Crystal record: LuTaO4 (Cmc21)

LuTaO4 was built from LaTaO4 (Cmc21) by replacing La by Lu.

Method
Structure relaxed by r2SCAN in our DFT code. Relaxed separately: the hybrid HSE06 (our DFT code) and PBEsol (our DFT code).

Computing times, on virtual CPUs of a shared AMD EPYC server
Method | k-points | One run
r2SCAN (our DFT code) | 6×4×6 | 80 s on 1 CPU
PBEsol (our DFT code) | 6×4×6 | 50 s on 1 CPU
r2SCAN (our DFT code, second run) | 6×4×6 | 52 s on 1 CPU
RS-DDH (VASP) | 3×2×3 | not given
HSE06 (our DFT code) | 4×3×4 | 52 s on 2 CPUs
One run is the wall time to compute the 12-atom cell from scratch, at fixed geometry with those k-points, plus any analysis of its bands, orbitals and charges, which differs between methods. One run of RS-DDH (VASP) leaves out the run for its permittivity. Semilocal runs correct the energies, forces and stresses of HSE06 (our DFT code) for a coarse k-mesh, and a single run's time leaves them out.

A static permittivity above about 25 can be sensitive to the pseudopotential for Ta. Programs then differ by 10 to 40%, and two that agree can share an error. The HSE06 k-mesh is coarse, which can put its gap about 0.05 eV off.

Structure
data_LuTaO4
_symmetry_space_group_name_H-M 'Cmc21'
_symmetry_Int_Tables_number 36
_cell_length_a 3.808
_cell_length_b 15.317
_cell_length_c 5.349
_cell_angle_alpha 90
_cell_angle_beta 90
_cell_angle_gamma 90
loop_
_atom_site_label
_atom_site_fract_x
_atom_site_fract_y
_atom_site_fract_z
O1 0 0.1016 0.3987
O2 0 0.7021 0.2407
O3 0 0.3322 0.2429
O4 0 0.5201 0.1348
Lu1 0 0.1989 0.0318
Ta1 0 0.5855 0.465

Properties
Band gap (eV): r2SCAN gives 4.04, HSE06 gives 5.18, PBEsol gives 3.54
Formation energy (eV/atom): r2SCAN gives −3.421, HSE06 gives −3.269, PBEsol gives −3.194
Volume per atom (Å³): r2SCAN gives 13.00, HSE06 gives 13.09, PBEsol gives 12.97
Mean static permittivity: r2SCAN gives 25.7, PBEsol gives 26.1

In r2SCAN the gap is indirect; the valence edge is mainly O p; the conduction edge is mainly Ta d.

Experiment
A sample of this composition has been made, with a cell that fits P2/c (Dias et al., 2016).

Stability
At 0 K, r2SCAN finds no imaginary vibration at the zone centre, though the machine-learned potential SevenNet-l3i5 finds it unstable, with imaginary vibration in a supercell of 48 atoms (down to 67i cm⁻¹).